Relaxed structures: PdCuAu6

In PdCuAu6, a fraction x of the Au atoms was replaced by Ag. Every composition used one cell of 16 atoms with 12 of these sites, and the atoms and the lattice relaxed.

PdCuAu6 (I4/mmm), relaxed in r2SCAN (VASP) (doubtful: the k-mesh, or the interpolation on it, may be too coarse):
{"group": "I4/mmm", "cell": {"a": 3.996, "c": 16.565}, "sites": [["Au", "4e", 0, 0, 0.2515], ["Au", "8g", 0, 0.5, 0.1175], ["Cu", "2a", 0, 0, 0], ["Pd", "2b", 0, 0, 0.5]]}

PdCuAu6 (started in I4/mmm), relaxed in PBEsol (Quantum ESPRESSO) (doubtful: it relaxed to a cell whose proportions differ from the given one's by over 8%):
{"group": "Fmmm", "cell": {"a": 5.6, "b": 5.603, "c": 16.324}, "sites": [["Au", "8i", 0, 0, 0.2511], ["Au", "16j", 0.25, 0.25, 0.1183], ["Cu", "4a", 0, 0, 0], ["Pd", "4b", 0, 0, 0.5]]}

PdCuAgAu5 (C2/c), relaxed in PBEsol (Quantum ESPRESSO) (doubtful: it relaxed to a cell whose proportions differ from the given one's by over 8%):
{"group": "C2/c", "cell": {"a": 5.631, "b": 16.125, "c": 5.622, "beta": 90.52}, "sites": [["Ag", "4e", 0, 0.3705, 0.75], ["Au", "4e", 0, 0.1319, 0.75], ["Au", "4e", 0, 0.1327, 0.25], ["Au", "4e", 0, 0.3681, 0.25], ["Au", "8f", 0.2499, 0.0008, 0.9999], ["Cu", "4d", 0.25, 0.25, 0.5], ["Pd", "4c", 0.25, 0.25, 0]]}

PdCuAg3Au3 (C2), relaxed in r2SCAN (VASP):
{"group": "C2", "cell": {"a": 5.714, "b": 16.06, "c": 4.039, "beta": 134.94}, "sites": [["Ag", "2a", 0, 0.1191, 0], ["Ag", "2a", 0, 0.3808, 0], ["Ag", "2b", 0, 0.7492, 0.5], ["Au", "2a", 0, 0.6181, 0], ["Au", "2a", 0, 0.882, 0], ["Au", "2b", 0, 0.2507, 0.5], ["Cu", "2b", 0, 0.0006, 0.5], ["Pd", "2b", 0, 0.4996, 0.5]]}

PdCuAg3Au3 (C2), relaxed in PBEsol (Quantum ESPRESSO) (doubtful: it relaxed to a cell whose proportions differ from the given one's by over 8%):
{"group": "C2", "cell": {"a": 5.655, "b": 15.851, "c": 3.993, "beta": 134.89}, "sites": [["Ag", "2a", 0, 0.2507, 0], ["Ag", "2b", 0, 0.1195, 0.5], ["Ag", "2b", 0, 0.3803, 0.5], ["Au", "2a", 0, 0.7495, 0], ["Au", "2b", 0, 0.6189, 0.5], ["Au", "2b", 0, 0.8813, 0.5], ["Cu", "2a", 0, 0.9995, 0], ["Pd", "2a", 0, 0.5003, 0]]}

PdCuAg5Au (Fmm2), relaxed in r2SCAN (VASP):
{"group": "Fmm2", "cell": {"a": 5.684, "b": 5.686, "c": 16.157}, "sites": [["Ag", "4a", 0, 0, 0.2508], ["Ag", "8b", 0.25, 0.25, 0.1189], ["Ag", "8b", 0.25, 0.25, 0.3811], ["Au", "4a", 0, 0, 0.7493], ["Cu", "4a", 0, 0, 0.9997], ["Pd", "4a", 0, 0, 0.5002]]}

PdCuAg5Au (Fmm2), relaxed in PBEsol (Quantum ESPRESSO) (doubtful: it relaxed to a cell whose proportions differ from the given one's by over 8%):
{"group": "Fmm2", "cell": {"a": 5.625, "b": 5.627, "c": 15.947}, "sites": [["Ag", "4a", 0, 0, 0.2507], ["Ag", "8b", 0.25, 0.25, 0.1195], ["Ag", "8b", 0.25, 0.25, 0.3805], ["Au", "4a", 0, 0, 0.7494], ["Cu", "4a", 0, 0, 0.9997], ["Pd", "4a", 0, 0, 0.5002]]}

PdCuAg6 (Fmmm), relaxed in r2SCAN (VASP):
{"group": "Fmmm", "cell": {"a": 5.676, "b": 5.679, "c": 16.17}, "sites": [["Ag", "8i", 0, 0, 0.2508], ["Ag", "16j", 0.25, 0.25, 0.1191], ["Cu", "4a", 0, 0, 0], ["Pd", "4b", 0, 0, 0.5]]}

PdCuAg6 (Fmmm), relaxed in PBEsol (Quantum ESPRESSO) (doubtful: it relaxed to a cell whose proportions differ from the given one's by over 8%):
{"group": "Fmmm", "cell": {"a": 5.617, "b": 5.62, "c": 15.956}, "sites": [["Ag", "8i", 0, 0, 0.2506], ["Ag", "16j", 0.25, 0.25, 0.1196], ["Cu", "4a", 0, 0, 0], ["Pd", "4b", 0, 0, 0.5]]}
